Relaxed structures: ScNbCo2Sb2

In ScNbCo2Sb2, every Sb atom was replaced by Sn or Bi. Each began in the structure of ScNbCo2Sb2, and the atoms and the lattice relaxed within its symmetry.

ScNbCo2Bi2 (R3m), held on the lattice of ScNbCo2Sb2, relaxed in LDA (VASP):
{"group": "R3m", "cell": {"a": 4.17, "c": 20.391}, "sites": [["Bi", "3a", 0, 0, 0.3729], ["Bi", "3a", 0, 0, 0.8767], ["Co", "3a", 0, 0, 0.0046], ["Co", "3a", 0, 0, 0.4961], ["Nb", "3a", 0, 0, 0.1239], ["Sc", "3a", 0, 0, 0.6258]]}
